Relaxed structures: NaS

The crystal structure of NaS at 6 GPa was changed from P63/mmc to P-62m, rocksalt or R-3m. The composition was held, and the atoms and the lattice relaxed at 6 GPa within each structure's symmetry.

NaS (P63/mmc), at 6 GPa, relaxed in r2SCAN (VASP):
{"group": "P6_3/mmc", "cell": {"a": 4.257, "c": 9.578}, "sites": [["Na", "2a", 0, 0, 0], ["Na", "2c", "1/3", "2/3", 0.25], ["S", "4f", "1/3", "2/3", 0.6385]]}

NaS (P63/mmc), at 6 GPa, relaxed in LDA (CP2K):
{"group": "P6_3/mmc", "cell": {"a": 4.219, "c": 9.335}, "sites": [["Na", "2a", 0, 0, 0], ["Na", "2c", "1/3", "2/3", 0.25], ["S", "4f", "1/3", "2/3", 0.6351]]}

NaS (P-62m), at 6 GPa, relaxed in r2SCAN (VASP):
{"group": "P-62m", "cell": {"a": 7.198, "c": 5.13}, "sites": [["Na", "3f", 0, 0.3098, 0], ["Na", "3g", 0, 0.6446, 0.5], ["S", "2e", 0, 0, 0.2961], ["S", "4h", "1/3", "2/3", 0.2064]]}

NaS (P-62m), at 6 GPa, relaxed in PBE (VASP):
{"group": "P-62m", "cell": {"a": 7.279, "c": 5.119}, "sites": [["Na", "3f", 0, 0.3114, 0], ["Na", "3g", 0, 0.6447, 0.5], ["S", "2e", 0, 0, 0.2939], ["S", "4h", "1/3", "2/3", 0.2087]]}

NaS (P-62m), at 6 GPa, relaxed in LDA (CP2K):
{"group": "P-62m", "cell": {"a": 7.156, "c": 5.01}, "sites": [["Na", "3f", 0, 0.3121, 0], ["Na", "3g", 0, 0.6453, 0.5], ["S", "2e", 0, 0, 0.2907], ["S", "4h", "1/3", "2/3", 0.2122]]}

NaS (Fm-3m), at 6 GPa, relaxed in r2SCAN (VASP):
{"group": "Fm-3m", "cell": {"a": 5.354}, "sites": [["Na", "4a", 0, 0, 0], ["S", "4b", 0, 0, 0.5]]}

NaS (Fm-3m), at 6 GPa, relaxed in PBE (VASP):
{"group": "Fm-3m", "cell": {"a": 5.396}, "sites": [["Na", "4a", 0, 0, 0], ["S", "4b", 0, 0, 0.5]]}

NaS (Fm-3m), at 6 GPa, relaxed in LDA (CP2K):
{"group": "Fm-3m", "cell": {"a": 5.278}, "sites": [["Na", "4a", 0, 0, 0], ["S", "4b", 0, 0, 0.5]]}

NaS (Pm-3m), at 6 GPa, relaxed in r2SCAN (VASP):
{"group": "Pm-3m", "cell": {"a": 3.235}, "sites": [["Na", "1a", 0, 0, 0], ["S", "1b", 0.5, 0.5, 0.5]]}

NaS (Pm-3m), at 6 GPa, relaxed in PBE (VASP):
{"group": "Pm-3m", "cell": {"a": 3.261}, "sites": [["Na", "1a", 0, 0, 0], ["S", "1b", 0.5, 0.5, 0.5]]}

NaS (Pm-3m), at 6 GPa, relaxed in LDA (CP2K):
{"group": "Pm-3m", "cell": {"a": 3.197}, "sites": [["Na", "1a", 0, 0, 0], ["S", "1b", 0.5, 0.5, 0.5]]}
